Relaxed structures: AuAg4In

In AuAg4In, a fraction x of the In atoms was replaced by Sb. Every composition used one cell of 12 atoms with 2 of these sites, and the atoms and the lattice relaxed.

AuAg4In (P2/m), relaxed in r2SCAN (our DFT code) (doubtful: the k-mesh, or the interpolation on it, may be too coarse):
{"group": "P2/m", "cell": {"a": 4.071, "b": 4.147, "c": 6.711, "beta": 107.29}, "sites": [["Ag", "2m", 0.3292, 0, 0.6594], ["Ag", "2n", 0.1692, 0.5, 0.3373], ["Au", "1a", 0, 0, 0], ["In", "1e", 0.5, 0.5, 0]]}

AuAg4In (P2/m), relaxed in PBEsol (our DFT code) (doubtful: the k-mesh, or the interpolation on it, may be too coarse):
{"group": "P2/m", "cell": {"a": 4.037, "b": 4.118, "c": 6.59, "beta": 107.41}, "sites": [["Ag", "2m", 0.3292, 0, 0.6595], ["Ag", "2n", 0.1686, 0.5, 0.3362], ["Au", "1a", 0, 0, 0], ["In", "1e", 0.5, 0.5, 0]]}

AuAg4In (P2/m), relaxed in N12 (VASP) (doubtful: the k-mesh, or the interpolation on it, may be too coarse):
{"group": "P2/m", "cell": {"a": 4.118, "b": 4.165, "c": 6.566, "beta": 107.94}, "sites": [["Ag", "2m", 0.3297, 0, 0.6604], ["Ag", "2n", 0.1686, 0.5, 0.3365], ["Au", "1a", 0, 0, 0], ["In", "1e", 0.5, 0.5, 0]]}

AuAg4In (P2/m), relaxed in HSE03 (our DFT code) (doubtful: the k-mesh, or the interpolation on it, may be too coarse):
{"group": "P2/m", "cell": {"a": 4.111, "b": 4.171, "c": 6.738, "beta": 107.4}, "sites": [["Ag", "2m", 0.3299, 0, 0.6607], ["Ag", "2n", 0.1682, 0.5, 0.3357], ["Au", "1a", 0, 0, 0], ["In", "1e", 0.5, 0.5, 0]]}

AuAg4In (P2/m), relaxed in HSE06 (our DFT code) (doubtful: the k-mesh, or the interpolation on it, may be too coarse):
{"group": "P2/m", "cell": {"a": 4.106, "b": 4.167, "c": 6.73, "beta": 107.37}, "sites": [["Ag", "2m", 0.3299, 0, 0.6607], ["Ag", "2n", 0.1681, 0.5, 0.3354], ["Au", "1a", 0, 0, 0], ["In", "1e", 0.5, 0.5, 0]]}

Au2Ag8InSb (C2/m), relaxed in N12 (VASP) (doubtful: the k-mesh, or the interpolation on it, may be too coarse):
{"group": "C2/m", "cell": {"a": 8.296, "b": 8.237, "c": 6.652, "beta": 107.92}, "sites": [["Ag", "4i", 0.1651, 0.5, 0.6631], ["Ag", "4i", 0.1664, 0, 0.6627], ["Ag", "8j", 0.0855, 0.2511, 0.3411], ["Au", "4e", 0.25, 0.25, 0], ["In", "2b", 0, 0.5, 0], ["Sb", "2a", 0, 0, 0]]}

Au2Ag8InSb (C2/m), relaxed in HSE03 (our DFT code) (doubtful: the k-mesh, or the interpolation on it, may be too coarse):
{"group": "C2/m", "cell": {"a": 8.375, "b": 8.303, "c": 6.747, "beta": 107.79}, "sites": [["Ag", "4i", 0.1649, 0.5, 0.6636], ["Ag", "4i", 0.1668, 0, 0.6634], ["Ag", "8j", 0.0857, 0.2516, 0.3412], ["Au", "4e", 0.25, 0.25, 0], ["In", "2b", 0, 0.5, 0], ["Sb", "2a", 0, 0, 0]]}

AuAg4Sb (P2/m), relaxed in r2SCAN (our DFT code):
{"group": "P2/m", "cell": {"a": 4.1, "b": 4.148, "c": 6.887, "beta": 107.14}, "sites": [["Ag", "2m", 0.3264, 0, 0.6544], ["Ag", "2n", 0.1722, 0.5, 0.3434], ["Au", "1a", 0, 0, 0], ["Sb", "1e", 0.5, 0.5, 0]]}

AuAg4Sb (P2/m), relaxed in PBEsol (our DFT code):
{"group": "P2/m", "cell": {"a": 4.09, "b": 4.117, "c": 6.714, "beta": 107.55}, "sites": [["Ag", "2m", 0.3275, 0, 0.6562], ["Ag", "2n", 0.1712, 0.5, 0.3415], ["Au", "1a", 0, 0, 0], ["Sb", "1e", 0.5, 0.5, 0]]}

AuAg4Sb (P2/m), relaxed in N12 (VASP):
{"group": "P2/m", "cell": {"a": 4.1, "b": 4.156, "c": 6.724, "beta": 107.56}, "sites": [["Ag", "2m", 0.3284, 0, 0.6585], ["Ag", "2n", 0.1705, 0.5, 0.3397], ["Au", "1a", 0, 0, 0], ["Sb", "1e", 0.5, 0.5, 0]]}

AuAg4Sb (P2/m), relaxed in HSE03 (our DFT code):
{"group": "P2/m", "cell": {"a": 4.12, "b": 4.179, "c": 6.884, "beta": 107.16}, "sites": [["Ag", "2m", 0.3275, 0, 0.6572], ["Ag", "2n", 0.1707, 0.5, 0.3402], ["Au", "1a", 0, 0, 0], ["Sb", "1e", 0.5, 0.5, 0]]}

AuAg4Sb (P2/m), relaxed in HSE06 (our DFT code):
{"group": "P2/m", "cell": {"a": 4.116, "b": 4.17, "c": 6.881, "beta": 107.19}, "sites": [["Ag", "2m", 0.3277, 0, 0.6573], ["Ag", "2n", 0.1703, 0.5, 0.3397], ["Au", "1a", 0, 0, 0], ["Sb", "1e", 0.5, 0.5, 0]]}
